NaNiTe2 (C2/c)

This crystal was modelled from NaNiSe2 (C2/c; itself made from KFeSe2 by substitution) by replacing Se by Te.

How was it computed?
VASP relaxed the cell in PBEsol, with PBE PAW potentials (Na_pv, Ni, Te), a 450 eV cutoff, Gaussian smearing of 0.1 eV. That geometry also served for LAK (VASP).

Computing times, on virtual CPUs of a shared server
Method | k-points | One run
PBEsol (VASP) | 7×7×8 | 3.1 min on 6 CPUs
LAK (VASP) | 7×7×8 | 11 min on 12 CPUs
One run is the wall time to compute the 8-atom cell from scratch, at fixed geometry with those k-points, plus any analysis of its bands, orbitals and charges, which differs between methods.

The cell's proportions changed by 32% as it relaxed. The density of states is a broadened average over interpolated bands, and can be 20% or more from the value at the Fermi level itself. The spins were started parallel, and another order may lie lower.

Where are the atoms?
The crystal is monoclinic (C2/c). Its primitive cell in extended XYZ format, in Å:
8
Lattice="-6.4258 -0.8249 0.2593 1.4541 -6.3132 0.2593 1.2909 1.8534 4.6619" pbc="T T T"
Na -0.371 -2.978 3.756
Na -3.31 -2.307 1.425
Ni 2.401 -4.908 3.756
Ni -6.082 -0.376 1.425
Te -0.027 -2 0.753
Te -2.46 -5.493 2.096
Te -3.654 -3.285 4.427
Te -1.221 0.208 3.084

What does the calculation predict?
Formation energy (eV/atom): PBEsol gives −0.331
Spin moment per atom (μB): PBEsol gives 0.07, LAK gives 0.18
Volume per atom (Å³): PBEsol gives 25.04
Density of states at E_F (states/eV per atom): PBEsol gives 0.74, LAK gives 0.34

It has no band gap in PBEsol, and the states at the Fermi level are mainly Ni d and Te p. The machine-learned potential PET-OMat-S has no result, as it relaxes the crystal to another structure.

What is known of its stability?
At 0 K, local-orbital PBEsol in the program SIESTA finds no imaginary vibration at the zone centre.